Relaxed structures: HfFeRhIn

The Fe and Rh atoms of HfFeRhIn were arranged in different patterns on the sites that they share. All patterns used one cell of 16 atoms with 8 of these sites, and the atoms and the lattice relaxed.

HfFeRhIn (P42/mmc), relaxed in r2SCAN (VASP):
{"group": "P4_2/mmc", "cell": {"a": 4.448, "c": 6.362}, "sites": [["Fe", "2f", 0.5, 0.5, 0.25], ["Hf", "2c", 0, 0.5, 0], ["In", "2d", 0, 0.5, 0.5], ["Rh", "2e", 0, 0, 0.25]]}

HfFeRhIn (P42/mmc), relaxed in PBEsol (VASP):
{"group": "P4_2/mmc", "cell": {"a": 4.416, "c": 6.333}, "sites": [["Fe", "2f", 0.5, 0.5, 0.25], ["Hf", "2c", 0, 0.5, 0], ["In", "2d", 0, 0.5, 0.5], ["Rh", "2e", 0, 0, 0.25]]}

HfFeRhIn (P-42m), relaxed in PBEsol (VASP):
{"group": "P-42m", "cell": {"a": 6.271, "c": 6.272}, "sites": [["Fe", "1c", 0, 0, 0.5], ["Fe", "1d", 0.5, 0.5, 0], ["Fe", "2f", 0, 0.5, 0.5], ["Hf", "4n", 0.2493, 0.2493, 0.2555], ["In", "4n", 0.2494, 0.2494, 0.7433], ["Rh", "1a", 0, 0, 0], ["Rh", "1b", 0.5, 0.5, 0.5], ["Rh", "2e", 0, 0.5, 0]]}

HfFeRhIn (P4/nmm), relaxed in r2SCAN (VASP):
{"group": "P4/nmm", "origin": 2, "cell": {"a": 4.443, "c": 6.341}, "sites": [["Fe", "2a", 0.25, 0.75, 0], ["Hf", "2c", 0.25, 0.25, 0.2389], ["In", "2c", 0.25, 0.25, 0.7639], ["Rh", "2b", 0.25, 0.75, 0.5]]}

HfFeRhIn (P4/nmm), relaxed in PBEsol (VASP):
{"group": "P4/nmm", "origin": 2, "cell": {"a": 4.413, "c": 6.306}, "sites": [["Fe", "2a", 0.25, 0.75, 0], ["Hf", "2c", 0.25, 0.25, 0.2386], ["In", "2c", 0.25, 0.25, 0.7635], ["Rh", "2b", 0.25, 0.75, 0.5]]}
